Relaxed structures: Li2TaNbO6

In Li2TaNbO6, one Li atom in 8 (site 1 of 2) was replaced by Na, Mg or Mn. All runs used one cell of 40 atoms, in which the atoms and the lattice relaxed.

Li2TaNbO6 (R3), relaxed in PBE (VASP):
{"group": "R3", "cell": {"a": 5.189, "c": 13.96}, "sites": [["Li", "3a", 0, 0, 0.2858], ["Li", "3a", 0, 0, 0.7813], ["Nb", "3a", 0, 0, 0.5018], ["O", "9b", 0.0481, 0.3433, 0.0676], ["O", "9b", 0.0489, 0.7069, 0.5679], ["Ta", "3a", 0, 0, 0.001]]}

Na substituting for Li (site 1 of 2) in Li2TaNbO6 (R3), 1 in 8, relaxed in PBE (VASP):
{"group": "R3", "cell": {"a": 10.488, "c": 13.951}, "sites": [["Li", "3a", 0, 0, 0.2181], ["Li", "9b", 0.1646, 0.3337, 0.5514], ["Li", "9b", 0.1648, 0.3342, 0.0477], ["Na", "3a", 0, 0, 0.7304], ["Nb", "3a", 0, 0, 0.4995], ["Nb", "9b", 0.1689, 0.339, 0.8314], ["O", "9b", 0.0255, 0.8553, 0.9288], ["O", "9b", 0.0257, 0.6679, 0.4305], ["O", "9b", 0.0269, 0.1686, 0.4321], ["O", "9b", 0.0286, 0.3566, 0.9334], ["O", "9b", 0.1314, 0.4576, 0.4345], ["O", "9b", 0.1493, 0.673, 0.9322], ["O", "9b", 0.1596, 0.0198, 0.0972], ["O", "9b", 0.1657, 0.1419, 0.5984], ["Ta", "3a", 0, 0, 0.9962], ["Ta", "9b", 0.0029, 0.502, 0.999]]}

Mg substituting for Li (site 1 of 2) in Li2TaNbO6 (R3), 1 in 8, spin-polarized, relaxed in PBE (VASP):
{"group": "R3", "cell": {"a": 10.403, "c": 13.978}, "sites": [["Li", "3a", 0, 0, 0.2155], ["Li", "9b", 0.0039, 0.5033, 0.7174], ["Li", "9b", 0.166, 0.8325, 0.5565], ["Mg", "3a", 0, 0, 0.7114], ["Nb", "3a", 0, 0, 0.5009], ["Nb", "9b", 0.1666, 0.831, 0.8352], ["O", "9b", 0.0229, 0.1703, 0.4301], ["O", "9b", 0.0242, 0.8534, 0.9307], ["O", "9b", 0.0249, 0.3532, 0.9302], ["O", "9b", 0.0261, 0.6715, 0.43], ["O", "9b", 0.1454, 0.6694, 0.9292], ["O", "9b", 0.1497, 0.4806, 0.4292], ["O", "9b", 0.1599, 0.1383, 0.6002], ["O", "9b", 0.1631, 0.0216, 0.097], ["Ta", "3a", 0, 0, 0.0007], ["Ta", "9b", 0.0049, 0.5006, 0.0029]]}

Mn substituting for Li (site 1 of 2) in Li2TaNbO6 (R3), 1 in 8, spin-polarized, relaxed in PBE (VASP):
{"group": "R3", "cell": {"a": 10.439, "c": 13.971}, "sites": [["Li", "3a", 0, 0, 0.2156], ["Li", "9b", 0.0028, 0.5012, 0.7185], ["Li", "9b", 0.1664, 0.334, 0.5561], ["Mn", "3a", 0, 0, 0.7205], ["Nb", "3a", 0, 0, 0.5026], ["Nb", "9b", 0.1674, 0.8292, 0.8356], ["O", "9b", 0.0244, 0.1697, 0.4297], ["O", "9b", 0.0247, 0.8542, 0.9294], ["O", "9b", 0.0256, 0.6703, 0.4293], ["O", "9b", 0.0262, 0.3547, 0.9303], ["O", "9b", 0.1449, 0.4746, 0.4301], ["O", "9b", 0.1467, 0.67, 0.9291], ["O", "9b", 0.1624, 0.0215, 0.0962], ["O", "9b", 0.1628, 0.1403, 0.5981], ["Ta", "3a", 0, 0, 0.9996], ["Ta", "9b", 0.0057, 0.5016, 0.0031]]}
